Relaxed structures: Ti5In4Ga

Films of Ti5In4Ga with (110) faces were cut to different thicknesses. Each has the bulk's composition, and bare surfaces. Indices refer to the conventional cell of the ordered crystal (P4/mmm). The in-plane lattice was held at the bulk's, and all atoms relaxed.

Ti5In4Ga (P4/mmm), relaxed in r2SCAN+D3(BJ)-ATM:
{"group": "P4/mmm", "cell": {"a": 2.938, "c": 20.862}, "sites": [["Ga", "1d", 0.5, 0.5, 0.5], ["In", "2h", 0.5, 0.5, 0.1025], ["In", "2h", 0.5, 0.5, 0.308], ["Ti", "1a", 0, 0, 0], ["Ti", "2g", 0, 0, 0.2047], ["Ti", "2g", 0, 0, 0.4128]]}

The (110) surface of Ti5In4Ga (P4/mmm), 4.1 Å film, relaxed in r2SCAN:
20
Lattice="20.9517 0 0 0 4.1714 0 0 0 15.068" pbc="T T F"
In 2.149 0 6.37
In 6.456 0 6.394
In 14.496 0 6.394
In 18.803 0 6.37
Ga 10.476 0 6.453
Ti 0 2.086 6.616
Ti 4.307 2.086 6.62
Ti 8.66 2.086 6.572
Ti 12.292 2.086 6.572
Ti 16.644 2.086 6.62
Ti 4.307 0 8.448
Ti 16.644 0 8.448
Ti 0 0 8.452
Ti 8.66 0 8.496
Ti 12.292 0 8.496
Ga 10.476 2.086 8.615
In 2.149 2.086 8.698
In 6.456 2.086 8.674
In 14.496 2.086 8.674
In 18.803 2.086 8.698

The (110) surface of Ti5In4Ga (P4/mmm), 4.1 Å film, relaxed in PBEsol:
20
Lattice="20.7498 0 0 0 4.136 0 0 0 15.068" pbc="T T F"
In 2.12 0 6.368
In 6.368 0 6.389
In 14.382 0 6.389
In 18.63 0 6.368
Ga 10.375 0 6.489
Ti 0 2.068 6.621
Ti 4.245 2.068 6.621
Ti 8.53 2.068 6.594
Ti 12.22 2.068 6.594
Ti 16.505 2.068 6.621
Ti 0 0 8.447
Ti 4.245 0 8.447
Ti 16.505 0 8.447
Ti 8.53 0 8.474
Ti 12.22 0 8.474
Ga 10.375 2.068 8.579
In 2.12 2.068 8.7
In 6.368 2.068 8.679
In 14.382 2.068 8.679
In 18.63 2.068 8.7

The (110) surface of Ti5In4Ga (P4/mmm), 4.1 Å film, relaxed in r2SCAN+D3(BJ)-ATM:
20
Lattice="20.8618 0 0 0 4.1543 0 0 0 15.068" pbc="T T F"
In 2.141 0 6.367
In 6.427 0 6.387
In 14.435 0 6.387
In 18.721 0 6.367
Ga 10.431 0 6.457
Ti 0 2.077 6.612
Ti 4.29 2.077 6.615
Ti 8.615 2.077 6.568
Ti 12.247 2.077 6.568
Ti 16.572 2.077 6.615
Ti 0 0 8.456
Ti 4.29 0 8.453
Ti 8.615 0 8.5
Ti 12.247 0 8.5
Ti 16.572 0 8.453
Ga 10.431 2.077 8.611
In 2.141 2.077 8.701
In 6.427 2.077 8.681
In 14.435 2.077 8.681
In 18.721 2.077 8.701

The (110) surface of Ti5In4Ga (P4/mmm), 6.2 Å film, relaxed in r2SCAN:
30
Lattice="20.9517 0 0 0 4.1714 0 0 0 17.136" pbc="T T F"
In 2.134 0 6.302
In 6.438 0 6.336
In 14.514 0 6.336
In 18.817 0 6.302
Ga 10.476 0 6.489
Ti 0 2.086 6.576
Ti 4.282 2.086 6.594
Ti 8.647 2.086 6.597
Ti 12.304 2.086 6.597
Ti 16.67 2.086 6.594
Ti 0 0 8.568
Ti 4.259 0 8.568
Ti 8.621 0 8.568
Ti 12.331 0 8.568
Ti 16.693 0 8.568
In 2.137 2.086 8.568
In 6.44 2.086 8.568
Ga 10.476 2.086 8.568
In 14.512 2.086 8.568
In 18.815 2.086 8.568
Ti 4.282 2.086 10.542
Ti 8.647 2.086 10.539
Ti 12.304 2.086 10.539
Ti 16.67 2.086 10.542
Ga 10.476 0 10.647
Ti 0 2.086 10.56
In 2.134 0 10.834
In 6.438 0 10.8
In 14.514 0 10.8
In 18.817 0 10.834

The (110) surface of Ti5In4Ga (P4/mmm), 6.2 Å film, relaxed in PBEsol:
30
Lattice="20.7498 0 0 0 4.136 0 0 0 17.136" pbc="T T F"
In 2.117 0 6.325
In 6.378 0 6.349
In 14.372 0 6.349
In 18.632 0 6.325
Ga 10.375 0 6.506
Ti 0 2.068 6.61
Ti 4.246 2.068 6.625
Ti 8.554 2.068 6.619
Ti 12.196 2.068 6.619
Ti 16.503 2.068 6.625
Ti 0 0 8.568
Ti 4.227 0 8.568
Ti 8.532 0 8.568
Ti 12.218 0 8.568
Ti 16.522 0 8.568
In 2.119 2.068 8.568
In 6.382 2.068 8.568
Ga 10.375 2.068 8.568
In 14.368 2.068 8.568
In 18.631 2.068 8.568
Ti 0 2.068 10.526
Ti 4.246 2.068 10.511
Ti 8.554 2.068 10.516
Ti 12.196 2.068 10.516
Ti 16.503 2.068 10.511
Ga 10.375 0 10.63
In 2.117 0 10.811
In 6.378 0 10.787
In 14.372 0 10.787
In 18.632 0 10.811

The (110) surface of Ti5In4Ga (P4/mmm), 6.2 Å film, relaxed in r2SCAN+D3(BJ)-ATM:
30
Lattice="20.8618 0 0 0 4.1543 0 0 0 17.136" pbc="T T F"
In 2.126 0 6.302
In 6.41 0 6.334
In 14.452 0 6.334
In 18.736 0 6.302
Ga 10.431 0 6.49
Ti 0 2.077 6.572
Ti 4.264 2.077 6.589
Ti 8.609 2.077 6.594
Ti 12.253 2.077 6.594
Ti 16.598 2.077 6.589
Ti 0 0 8.568
Ti 4.242 0 8.568
Ti 8.579 0 8.568
Ti 12.282 0 8.568
Ti 16.62 0 8.568
In 2.128 2.077 8.568
In 6.411 2.077 8.568
Ga 10.431 2.077 8.568
In 14.451 2.077 8.568
In 18.734 2.077 8.568
Ti 4.264 2.077 10.547
Ti 8.609 2.077 10.542
Ti 12.253 2.077 10.542
Ti 16.598 2.077 10.547
Ga 10.431 0 10.646
Ti 0 2.077 10.564
In 2.126 0 10.834
In 6.41 0 10.802
In 14.452 0 10.802
In 18.736 0 10.834

The (110) surface of Ti5In4Ga (P4/mmm), 8.3 Å film, relaxed in r2SCAN+D3(BJ)-ATM:
40
Lattice="20.8618 0 0 0 4.1543 0 0 0 19.2039" pbc="T T F"
In 2.13 0 6.277
In 6.421 0 6.33
In 14.441 0 6.33
In 18.732 0 6.277
Ga 10.431 0 6.526
Ti 0 2.077 6.561
Ti 4.267 2.077 6.587
Ti 8.626 2.077 6.632
Ti 12.235 2.077 6.632
Ti 16.595 2.077 6.587
In 2.122 2.077 8.517
In 6.392 2.077 8.526
In 14.47 2.077 8.526
In 18.74 2.077 8.517
Ti 0 0 8.552
Ti 4.232 0 8.561
Ti 8.575 0 8.607
Ti 12.286 0 8.607
Ti 16.63 0 8.561
Ga 10.431 2.077 8.599
Ga 10.431 0 10.605
Ti 4.232 2.077 10.643
Ti 8.575 2.077 10.597
Ti 12.286 2.077 10.597
Ti 16.63 2.077 10.643
In 2.122 0 10.687
In 6.392 0 10.678
In 14.47 0 10.678
In 18.74 0 10.687
Ti 0 2.077 10.652
Ti 0 0 12.643
Ti 4.267 0 12.617
Ti 8.626 0 12.572
Ti 12.235 0 12.572
Ti 16.595 0 12.617
Ga 10.431 2.077 12.678
In 2.13 2.077 12.927
In 6.421 2.077 12.874
In 14.441 2.077 12.874
In 18.732 2.077 12.927
